Computed properties of MgZnCl4 (P-4m2)

The starting structure is that of ZnCl2 (P4_2/nmc), with half of the Zn replaced by Mg in one ordered arrangement.

How was it computed?
VASP relaxed the cell in r2SCAN+D3(BJ), with PBE PAW potentials (Mg, Cl, Zn), a 450 eV cutoff, Gaussian smearing of 0.02 eV. That geometry also served for G0W0@PBE (ABINIT). A copy was also relaxed with rev-vdW-DF2 (VASP).

Computing times, on virtual CPUs of a shared Intel Xeon server
Method | k-points | One run
r2SCAN+D3(BJ) (VASP) | 6×6×2 | not given
r2SCAN+D3(BJ) (GPAW) | 6×6×2 | 1.9 min on 2 CPUs
rev-vdW-DF2 (VASP) | 6×6×2 | not given
LAK (VASP) | 6×6×2 | not given
HSE06@PBE (GPAW) | 4×4×1 | 31 s on 2 CPUs
G0W0@PBE (ABINIT) | 3×3×1 | not given
One run is the wall time to compute the 6-atom cell from scratch, at fixed geometry with those k-points, plus any analysis of its bands, orbitals and charges, which differs between methods.

The G0W0@PBE gap is rough, as its k-mesh is coarse.

What does the calculation predict?
Property | Method and value
Band gap (eV) | r2SCAN+D3(BJ) gives 4.84, G0W0@PBE gives 6.73, rev-vdW-DF2 gives 3.98
Formation energy (eV/atom) | r2SCAN+D3(BJ) gives −1.734, rev-vdW-DF2 gives −1.610
Volume per atom (Å³) | r2SCAN+D3(BJ) gives 24.53, rev-vdW-DF2 gives 24.91
Bulk modulus (GPa) | rev-vdW-DF2 gives 18

In r2SCAN+D3(BJ) the gap is direct; the valence edge is mainly Cl p; the conduction edge is mainly Zn s and Cl s. Local-orbital LDA in the program SIESTA disagrees on the volume per atom, giving 22.00 Å³.

What is known of its stability?
At 0 K, rev-vdW-DF2 finds no imaginary vibration at the zone centre.

Where are the atoms?
The crystal is tetragonal (P-4m2). Its primitive cell in JSON:
{"lattice_angstrom": [[2.6574, 0.0, 2.6574], [2.6574, 0.0, -2.6574], [0.0, 10.4228, 0.0]], "species": ["Mg", "Cl", "Cl", "Cl", "Cl", "Zn"], "fractional": [[0.0, 0.0, 0.0], [0.5, 0.0, 0.1322], [0.0, 0.5, 0.3754], [0.0, 0.5, 0.8678], [0.5, 0.0, 0.6246], [0.5, 0.5, 0.5]]}